Relaxed structures: AgCu3Ni2Sn2

One point defect at a time was put into AgCu3Ni2Sn2: Sn-on-Ni antisite (site 2 of 2); Ag-on-Sn antisite (site 1 of 2); Sn vacancy (site 2 of 2). The perfect cell has 32 atoms. Its lattice was held, and the atoms relaxed.

A neutral Sn-on-Ni antisite (site 2 of 2) in AgCu3Ni2Sn2 (Pm), 32-atom cell, relaxed in PBEsol:
32
Lattice="-2.8591 4.3215 -4.8247 2.8591 4.3215 4.8247 8.0688 0 -4.5303" pbc="T T T"
Cu 5.245 4.315 -7.755
Sn 5.365 2.161 -6.179
Sn 5.302 6.482 -5.978
Ni 1.185 4.324 -5.553
Cu 3.793 4.306 -5.412
Ni 6.668 4.315 -5.385
Ag 1.441 2.161 -3.998
Ni 4.006 2.161 -4.045
Ag 1.328 6.482 -3.923
Ni 4.01 6.482 -3.752
Ag 6.898 6.482 -3.773
Ag 6.654 2.161 -3.712
Cu 2.639 4.355 -3.19
Sn -0.105 4.234 -3.104
Sn 5.252 4.335 -3.021
Cu 8.104 4.328 -2.93
Sn 2.958 2.161 -1.698
Cu -0.054 2.161 -1.567
Cu 0.021 6.482 -1.487
Sn 2.751 6.482 -1.473
Cu 5.49 6.482 -1.433
Cu 5.56 2.161 -1.229
Ni 4.044 4.319 -0.728
Cu 1.221 4.419 -0.726
Cu 1.221 8.546 -0.726
Cu 6.652 4.337 -0.587
Ni 9.527 4.328 -0.56
Sn 1.237 2.161 0.618
Ni 1.466 6.482 0.837
Cu 5.498 4.288 1.635
Sn 2.754 4.409 1.72
Sn 8.111 4.308 1.804

A neutral Ag-on-Sn antisite (site 1 of 2) in AgCu3Ni2Sn2 (Pm), 32-atom cell, relaxed in PBEsol:
32
Lattice="-2.8591 4.3215 -4.8247 2.8591 4.3215 4.8247 8.0688 0 -4.5303" pbc="T T T"
Cu 5.227 4.32 -7.778
Sn 5.365 2.161 -6.161
Ag 5.371 6.482 -6.172
Ni 1.178 4.313 -5.561
Cu 3.822 4.346 -5.41
Ni 6.666 4.286 -5.366
Ag 1.407 6.482 -3.973
Ag 1.342 2.161 -3.932
Ni 4.001 2.161 -3.915
Ag 6.886 2.161 -3.751
Ni 4.045 6.482 -3.836
Ag 6.824 6.482 -3.829
Cu 2.637 4.314 -3.167
Sn -0.224 4.336 -3.149
Sn 5.275 4.312 -3.033
Cu 8.086 4.323 -2.954
Cu 0.05 2.161 -1.488
Sn 2.773 2.161 -1.506
Cu 0.009 6.482 -1.53
Sn 2.736 6.482 -1.502
Cu 5.558 2.161 -1.369
Cu 5.5 6.482 -1.346
Cu 1.173 4.328 -0.693
Ni 4.037 4.33 -0.737
Cu 6.681 4.297 -0.586
Ni 9.525 4.357 -0.541
Ni 1.454 2.161 0.76
Ni 1.401 6.482 0.786
Sn 2.635 4.307 1.676
Cu 5.496 4.329 1.657
Sn 8.134 4.331 1.791
Cu 4.032 4.315 4.132

A neutral Sn vacancy (site 2 of 2) in AgCu3Ni2Sn2 (Pm), 32-atom cell, relaxed in PBEsol:
31
Lattice="-2.8591 4.3215 -4.8247 2.8591 4.3215 4.8247 8.0688 0 -4.5303" pbc="T T T"
Sn 5.309 2.355 -6.228
Sn 5.309 6.288 -6.228
Ni 0.927 4.322 -5.57
Ni 6.728 4.322 -5.299
Cu -2.06 4.322 -5.171
Cu 3.484 4.322 -5.247
Ni 3.98 2.16 -3.908
Ag 1.293 2.287 -3.938
Ag 1.293 6.356 -3.938
Ni 3.98 6.483 -3.908
Ag 6.874 1.98 -3.836
Ag 6.874 6.663 -3.836
Cu -0.364 4.322 -3.143
Sn 5.249 4.322 -3.073
Cu 8.023 4.322 -3.049
Cu 2.562 4.322 -2.946
Cu -0.053 2.247 -1.601
Cu -0.053 6.396 -1.601
Sn 2.634 2.12 -1.476
Sn 2.634 6.523 -1.476
Cu 5.441 2.166 -1.386
Cu 5.441 6.477 -1.386
Cu 1.16 4.322 -0.75
Ni 4.036 4.322 -0.718
Cu 6.653 4.322 -0.663
Ni 9.224 4.322 -0.747
Ni 1.426 2.174 0.838
Ni 1.426 6.469 0.838
Cu 5.407 4.322 1.505
Sn 2.651 4.322 1.683
Sn 8.023 4.322 1.823
